Relaxed structures: ScAl3N4

In ScAl3N4, every Sc atom was replaced by Ga, Y or Lu. Each began in the structure of ScAl3N4, and the atoms and the lattice relaxed within its symmetry.

GaAl3N4 (P3m1), relaxed in r2SCAN (GPAW):
{"group": "P3m1", "cell": {"a": 3.137, "c": 10.11}, "sites": [["Al", "1a", 0, 0, 0.25], ["Al", "1c", "2/3", "1/3", 0.0045], ["Al", "1c", "2/3", "1/3", 0.4961], ["Ga", "1a", 0, 0, 0.749], ["N", "1a", 0, 0, 0.0623], ["N", "1a", 0, 0, 0.5528], ["N", "1c", "2/3", "1/3", 0.3082], ["N", "1c", "2/3", "1/3", 0.8171]]}

YAl3N4 (P3m1), relaxed in PBEsol (VASP):
{"group": "P3m1", "cell": {"a": 3.25, "c": 10.588}, "sites": [["Al", "1a", 0, 0, 0.2492], ["Al", "1c", "2/3", "1/3", 0.0203], ["Al", "1c", "2/3", "1/3", 0.4778], ["N", "1a", 0, 0, 0.0696], ["N", "1a", 0, 0, 0.5306], ["N", "1c", "2/3", "1/3", 0.2985], ["N", "1c", "2/3", "1/3", 0.8426], ["Y", "1a", 0, 0, 0.7514]]}

YAl3N4 (P3m1), relaxed in r2SCAN (GPAW):
{"group": "P3m1", "cell": {"a": 3.252, "c": 10.617}, "sites": [["Al", "1a", 0, 0, 0.2488], ["Al", "1c", "2/3", "1/3", 0.0201], ["Al", "1c", "2/3", "1/3", 0.4772], ["N", "1a", 0, 0, 0.0699], ["N", "1a", 0, 0, 0.5304], ["N", "1c", "2/3", "1/3", 0.2986], ["N", "1c", "2/3", "1/3", 0.8431], ["Y", "1a", 0, 0, 0.752]]}

LuAl3N4 (P3m1), relaxed in PBEsol (VASP):
{"group": "P3m1", "cell": {"a": 3.232, "c": 10.471}, "sites": [["Al", "1a", 0, 0, 0.2497], ["Al", "1c", "2/3", "1/3", 0.0172], ["Al", "1c", "2/3", "1/3", 0.4818], ["Lu", "1a", 0, 0, 0.7507], ["N", "1a", 0, 0, 0.0679], ["N", "1a", 0, 0, 0.5352], ["N", "1c", "2/3", "1/3", 0.3003], ["N", "1c", "2/3", "1/3", 0.8373]]}

LuAl3N4 (P3m1), relaxed in r2SCAN (GPAW):
{"group": "P3m1", "cell": {"a": 3.233, "c": 10.5}, "sites": [["Al", "1a", 0, 0, 0.2492], ["Al", "1c", "2/3", "1/3", 0.017], ["Al", "1c", "2/3", "1/3", 0.4812], ["Lu", "1a", 0, 0, 0.751], ["N", "1a", 0, 0, 0.0683], ["N", "1a", 0, 0, 0.5351], ["N", "1c", "2/3", "1/3", 0.3005], ["N", "1c", "2/3", "1/3", 0.8378]]}

YAl3N4 (P3m1), held on the lattice of ScAl3N4, relaxed in PBEsol (VASP):
{"group": "P3m1", "cell": {"a": 3.2, "c": 10.248}, "sites": [["Al", "1a", 0, 0, 0.2507], ["Al", "1c", "2/3", "1/3", 0.0228], ["Al", "1c", "2/3", "1/3", 0.4783], ["N", "1a", 0, 0, 0.0689], ["N", "1a", 0, 0, 0.5286], ["N", "1c", "2/3", "1/3", 0.2969], ["N", "1c", "2/3", "1/3", 0.8429], ["Y", "1a", 0, 0, 0.751]]}

YAl3N4 (P3m1), held on the lattice of ScAl3N4, relaxed in r2SCAN (GPAW):
{"group": "P3m1", "cell": {"a": 3.199, "c": 10.275}, "sites": [["Al", "1a", 0, 0, 0.2502], ["Al", "1c", "2/3", "1/3", 0.0224], ["Al", "1c", "2/3", "1/3", 0.4777], ["N", "1a", 0, 0, 0.0692], ["N", "1a", 0, 0, 0.5286], ["N", "1c", "2/3", "1/3", 0.2971], ["N", "1c", "2/3", "1/3", 0.8433], ["Y", "1a", 0, 0, 0.7516]]}
